Relaxed structures: HfTi2NiSi4

In HfTi2NiSi4, every Ti atom was replaced by V, Zr or Nb. Each began in the structure of HfTi2NiSi4, and the atoms and the lattice relaxed within its symmetry.

HfTi2NiSi4 (Pm), relaxed in r2SCAN (VASP):
{"group": "Pm", "cell": {"a": 5.061, "b": 3.682, "c": 6.307, "beta": 96.79}, "sites": [["Hf", "1b", 0.3785, 0.5, 0.3028], ["Ni", "1b", 0.0675, 0.5, 0.8636], ["Si", "1a", 0.178, 0, 0.5847], ["Si", "1a", 0.3188, 0, 0.987], ["Si", "1b", 0.6274, 0.5, 0.94], ["Si", "1b", 0.8893, 0.5, 0.4687], ["Ti", "1a", 0.6807, 0, 0.6769], ["Ti", "1a", 0.8599, 0, 0.1765]]}

HfV2NiSi4 (Pm), relaxed in PBEsol (VASP):
{"group": "Pm", "cell": {"a": 4.995, "b": 3.597, "c": 6.081, "beta": 96.8}, "sites": [["Hf", "1b", 0.3704, 0.5, 0.3075], ["Ni", "1b", 0.0667, 0.5, 0.8541], ["Si", "1a", 0.1791, 0, 0.5868], ["Si", "1a", 0.326, 0, 0.9887], ["Si", "1b", 0.641, 0.5, 0.9429], ["Si", "1b", 0.8795, 0.5, 0.4661], ["V", "1a", 0.672, 0, 0.673], ["V", "1a", 0.8655, 0, 0.1809]]}

HfZr2NiSi4 (Pm), relaxed in r2SCAN (VASP):
{"group": "Pm", "cell": {"a": 5.088, "b": 3.746, "c": 7.078, "beta": 99.43}, "sites": [["Hf", "1b", 0.3896, 0.5, 0.2919], ["Ni", "1b", 0.043, 0.5, 0.9356], ["Si", "1a", 0.2069, 0, 0.5316], ["Si", "1a", 0.2951, 0, 0.9872], ["Si", "1b", 0.5769, 0.5, 0.9329], ["Si", "1b", 0.9132, 0.5, 0.4641], ["Zr", "1a", 0.7226, 0, 0.6826], ["Zr", "1a", 0.8527, 0, 0.1741]]}

HfZr2NiSi4 (Pm), relaxed in PBEsol (VASP):
{"group": "Pm", "cell": {"a": 5.096, "b": 3.778, "c": 6.82, "beta": 100.36}, "sites": [["Hf", "1b", 0.3885, 0.5, 0.2943], ["Ni", "1b", 0.0405, 0.5, 0.9214], ["Si", "1a", 0.2126, 0, 0.5408], ["Si", "1a", 0.2882, 0, 0.98], ["Si", "1b", 0.5755, 0.5, 0.9322], ["Si", "1b", 0.9176, 0.5, 0.4704], ["Zr", "1a", 0.7259, 0, 0.6844], ["Zr", "1a", 0.8513, 0, 0.1765]]}

HfNb2NiSi4 (Pm), relaxed in PBEsol (VASP):
{"group": "Pm", "cell": {"a": 5.014, "b": 3.708, "c": 6.481, "beta": 100.3}, "sites": [["Hf", "1b", 0.387, 0.5, 0.2989], ["Nb", "1a", 0.7177, 0, 0.6765], ["Nb", "1a", 0.8504, 0, 0.1777], ["Ni", "1b", 0.042, 0.5, 0.9092], ["Si", "1a", 0.2127, 0, 0.5569], ["Si", "1a", 0.2879, 0, 0.9838], ["Si", "1b", 0.5855, 0.5, 0.9251], ["Si", "1b", 0.9167, 0.5, 0.4718]]}

HfZr2NiSi4 (Pm), held on the lattice of HfTi2NiSi4, relaxed in r2SCAN (VASP):
{"group": "Pm", "cell": {"a": 5.062, "b": 3.681, "c": 6.306, "beta": 96.72}, "sites": [["Hf", "1b", 0.385, 0.5, 0.3044], ["Ni", "1b", 0.0681, 0.5, 0.8729], ["Si", "1a", 0.1855, 0, 0.5733], ["Si", "1a", 0.3101, 0, 0.9867], ["Si", "1b", 0.595, 0.5, 0.9394], ["Si", "1b", 0.907, 0.5, 0.4712], ["Zr", "1a", 0.6886, 0, 0.6777], ["Zr", "1a", 0.8606, 0, 0.1743]]}

HfZr2NiSi4 (Pm), held on the lattice of HfTi2NiSi4, relaxed in PBEsol (VASP):
{"group": "Pm", "cell": {"a": 5.052, "b": 3.682, "c": 6.24, "beta": 97.49}, "sites": [["Hf", "1b", 0.3852, 0.5, 0.3051], ["Ni", "1b", 0.0629, 0.5, 0.8762], ["Si", "1a", 0.192, 0, 0.5727], ["Si", "1a", 0.3066, 0, 0.9872], ["Si", "1b", 0.5898, 0.5, 0.9362], ["Si", "1b", 0.9095, 0.5, 0.4713], ["Zr", "1a", 0.6954, 0, 0.6775], ["Zr", "1a", 0.8587, 0, 0.1737]]}
